Relaxed structures: Li6LaYBi4

One point defect at a time was put into Li6LaYBi4: Y-on-Li antisite (site 3 of 4); Li interstitial. The perfect cell has 24 atoms. Its lattice was held, and the atoms relaxed.

A neutral Y-on-Li antisite (site 3 of 4) in Li6LaYBi4 (P2/m), 24-atom cell, relaxed in PBE (VASP):
{"group": "C2/m", "cell": {"a": 14.896, "b": 9.412, "c": 11.005, "beta": 132.44}, "sites": [["Bi", "4i", 0.0389, 0.5, 0.338], ["Bi", "4i", 0.0474, 0, 0.3399], ["Bi", "8j", 0.2035, 0.2496, 0.1719], ["La", "4i", 0.2485, 0, 0.996], ["Li", "2b", 0, 0.5, 0], ["Li", "4f", 0.25, 0.25, 0.5], ["Li", "4i", 0.2351, 0.5, 0.3333], ["Li", "4i", 0.2445, 0.5, 0.6523], ["Li", "8j", 0.0031, 0.2601, 0.1757], ["Y", "2a", 0, 0, 0], ["Y", "4h", 0, 0.248, 0.5]]}

A neutral Li interstitial in Li6LaYBi4 (P2/m), 24-atom cell, relaxed in PBE (VASP):
25
Lattice="-7.448 -4.7061 0.0094 7.448 -4.7061 -0.0094 -0.0104 -4.7061 8.1212" pbc="T T T"
Li -3.774 -4.809 0.081
La 7.38 -4.823 0.137
La -0.068 -4.589 0.146
Li 3.674 -4.604 0.072
Li 4.82 -7.059 1.337
Li -2.532 -7.059 1.423
Bi 1.879 -7.059 1.359
Bi 1.984 -2.353 1.423
Bi -1.936 -9.41 2.809
Li 2.574 -9.39 2.772
Bi -1.936 -4.709 2.809
Li 2.574 -4.728 2.772
Y -0.085 -2.353 3.878
Li -3.764 -7.059 4.064
Y -0.002 -7.059 4.062
Li 3.784 -7.059 4.099
Bi 1.794 -9.487 5.438
Bi 1.794 -4.631 5.438
Li -2.687 -9.39 5.477
Li 4.761 -9.434 5.467
Li 0.69 -11.765 6.727
Bi -1.802 -7.059 6.709
Li 2.468 -7.059 6.737
Bi -2.031 -11.765 6.774
Li -4.436 -7.059 6.835
